Monoclinic W2SiGeO8 from first principles

This crystal was derived from SnSiO4 (Pmn21; itself made from SnO2 by substitution) by replacing 50% of the Si by Ge in an ordered pattern, then replacing Sn by W.

We optimised the atoms and lattice with plane-wave PBE in Quantum ESPRESSO, keeping the symmetry. For comparison we relaxed it with the machine-learned potential SevenNet-l3i5+D3(BJ).

Computing times, on virtual CPUs of a shared server
Method | k-points | One run
PBE (Quantum ESPRESSO) | 9×3×6 | 3.2 min on 8 CPUs
r2SCAN (VASP) | 9×3×6 | not given
SevenNet-l3i5+D3(BJ) | n/a | 1.2 s on 1 CPU
One run is the wall time to compute the 12-atom cell from scratch, at fixed geometry with those k-points, plus any analysis of its bands, orbitals and charges, which differs between methods.

Spin-orbit coupling is left out of the properties listed below, though the crystal holds W.

data_W2SiGeO8
_symmetry_space_group_name_H-M 'Pm'
_symmetry_Int_Tables_number 6
_cell_length_a 4.685
_cell_length_b 2.749
_cell_length_c 9.426
_cell_angle_alpha 90
_cell_angle_beta 90.32
_cell_angle_gamma 90
loop_
_atom_site_label
_atom_site_fract_x
_atom_site_fract_y
_atom_site_fract_z
O1 0.2789 0 0.2431
O2 0.6554 0 0.5256
O3 0.1787 0.5 0.489
O4 0.8031 0.5 0.2929
O5 0.3157 0 0.7057
O6 0.7486 0 0.019
O7 0.2473 0.5 0.9745
O8 0.7696 0.5 0.7494
Ge1 0.9951 0 0.391
Si1 0.494 0.5 0.6166
W1 0.0056 0 0.8588
W2 0.5079 0.5 0.1344

Si has 6 O at 1.79 to 1.90 Å; Ge has 6 O at 1.86 to 2.04 Å; W has 6 O at 1.93 to 2.09 Å.

Property | PBE | SevenNet-l3i5+D3(BJ)
Band gap (eV) | 0.02 | n/a
Formation energy (eV/atom) | −1.923 | n/a
Volume per atom (Å³) | 10.12 | 10.41
Bulk modulus (GPa) | n/a | 244

At 0 K, SevenNet-l3i5+D3(BJ) finds no imaginary vibration in a supercell of 48 atoms.